Relaxed structures: Bi2ZrO5

In Bi2ZrO5, every Bi atom was replaced by As, Y or Sb. Each began in the structure of Bi2ZrO5, and the atoms and the lattice relaxed within its symmetry.

Bi2ZrO5 (Cmc21), relaxed in r2SCAN:
{"group": "Cmc2_1", "cell": {"a": 16.846, "b": 5.643, "c": 5.615}, "sites": [["Bi", "8b", 0.1722, 0.1996, 0.992], ["O", "4a", 0, 0.3991, 0.184], ["O", "8b", 0.0964, 0.1283, 0.6271], ["O", "8b", 0.2422, 0.042, 0.2909], ["Zr", "4a", 0, 0.2897, 0.5225]]}

As2ZrO5 (Cmc21), unstable to distortion according to a learned potential, relaxed in PBEsol:
{"group": "Cmc2_1", "cell": {"a": 18.682, "b": 4.832, "c": 5.26}, "sites": [["As", "8b", 0.1595, 0.1889, 0.533], ["O", "4a", 0, 0.4398, 0.1934], ["O", "8b", 0.0732, 0.0421, 0.6023], ["O", "8b", 0.1959, 0.0947, 0.8406], ["Zr", "4a", 0, 0.2106, 0.8817]]}

Y2ZrO5 (Cmcm), unstable to distortion according to a learned potential, relaxed in r2SCAN:
{"group": "Cmcm", "cell": {"a": 15.463, "b": 5.313, "c": 5.473}, "sites": [["O", "4b", 0, 0.5, 0], ["O", "8e", 0.084, 0, 0], ["O", "8e", 0.2309, 0.5, 0], ["Y", "8g", 0.1784, 0.2119, 0.25], ["Zr", "4c", 0, 0.2045, 0.75]]}

Y2ZrO5 (Cmcm), unstable to distortion according to a learned potential, relaxed in PBEsol:
{"group": "Cmcm", "cell": {"a": 15.382, "b": 5.285, "c": 5.442}, "sites": [["O", "4b", 0, 0.5, 0], ["O", "8e", 0.0841, 0, 0], ["O", "8e", 0.2313, 0.5, 0], ["Y", "8g", 0.1785, 0.2114, 0.25], ["Zr", "4c", 0, 0.204, 0.75]]}

Sb2ZrO5 (Cmc21), unstable to distortion according to a learned potential, relaxed in PBEsol:
{"group": "Cmc2_1", "cell": {"a": 17.596, "b": 4.954, "c": 5.292}, "sites": [["O", "4a", 0, 0.4624, 0.6203], ["O", "8b", 0.0785, 0.025, 0.1693], ["O", "8b", 0.2118, 0.1176, 0.8365], ["Sb", "8b", 0.1634, 0.2109, 0.4906], ["Zr", "4a", 0, 0.2089, 0.9135]]}

Y2ZrO5 (Cmc21), held on the lattice of Bi2ZrO5, relaxed in r2SCAN:
{"group": "Cmc2_1", "cell": {"a": 16.843, "b": 5.643, "c": 5.614}, "sites": [["O", "4a", 0, 0.4591, 0.2737], ["O", "8b", 0.0972, 0.0826, 0.6655], ["O", "8b", 0.2329, 0.4969, 0.2171], ["Y", "8b", 0.1862, 0.1981, 0.9592], ["Zr", "4a", 0, 0.2568, 0.5694]]}

Y2ZrO5 (Cmc21), held on the lattice of Bi2ZrO5, relaxed in PBEsol:
{"group": "Cmc2_1", "cell": {"a": 16.554, "b": 5.627, "c": 5.551}, "sites": [["O", "4a", 0, 0.4541, 0.2582], ["O", "8b", 0.0972, 0.0811, 0.6671], ["O", "8b", 0.2323, 0.4969, 0.222], ["Y", "8b", 0.1858, 0.198, 0.9649], ["Zr", "4a", 0, 0.256, 0.5605]]}
